Crystal record: Pt12SiGe3 (P-42m)

Pt12SiGe3 was derived from Pt3Ge (I4/mcm) by replacing 25% of the Ge by Si in an ordered pattern.

Method
We optimised the atoms and lattice with plane-wave r2SCAN in our DFT code, keeping the symmetry. For comparison we relaxed it with the hybrid HSE06 (our DFT code) and the machine-learned potential PET-OMat-S.

Computing times, on virtual CPUs of a shared AMD EPYC server
Method | k-points | One run
r2SCAN (our DFT code) | 6×6×4 | 3.1 min on 1 CPU
MS-B86bl (VASP) | 6×6×4 | not given
HSE06 (our DFT code) | 6×6×4 | 81 s on 12 CPUs
HSE12s (our DFT code) | 6×6×4 | 88 s on 12 CPUs
PET-OMat-S | n/a | under 1 s on 1 CPU
One run is the wall time to compute the 16-atom cell from scratch, at fixed geometry with those k-points, plus any analysis of its bands, orbitals and charges, which differs between methods.

A machine-learned potential finds that this structure, once disturbed, distorts and gains at least 11 meV per atom.

Structure
The crystal is tetragonal (P-42m). Its primitive cell in extended XYZ format, in Å:
16
Lattice="0 5.5188 0 5.5188 0 0 0 0 -7.9577" pbc="T T T"
Si 0 2.759 -5.968
Ge 2.759 0 -1.989
Ge 2.759 0 -5.968
Ge 0 2.759 -1.989
Pt 0 0 -5.968
Pt 2.759 2.759 -1.989
Pt 0 0 -1.989
Pt 2.759 2.759 -5.968
Pt 1.028 3.788 -7.902
Pt 3.805 1.045 -3.978
Pt 1.714 4.474 -3.978
Pt 4.49 1.731 -7.902
Pt 1.714 1.045 -0.001
Pt 4.49 3.788 -4.034
Pt 1.028 1.731 -4.034
Pt 3.805 4.474 -0.001

Properties
Property | r2SCAN | HSE06 | PET-OMat-S
Formation energy (eV/atom) | −0.351 | −0.497 | −0.346
Volume per atom (Å³) | 15.15 | 15.00 | 15.48

It has no band gap in r2SCAN. It has none in HSE06 or HSE12s either.

Stability
At 0 K, PBEsol in our DFT code finds it unstable, with imaginary vibration at the zone centre (down to 52i cm⁻¹).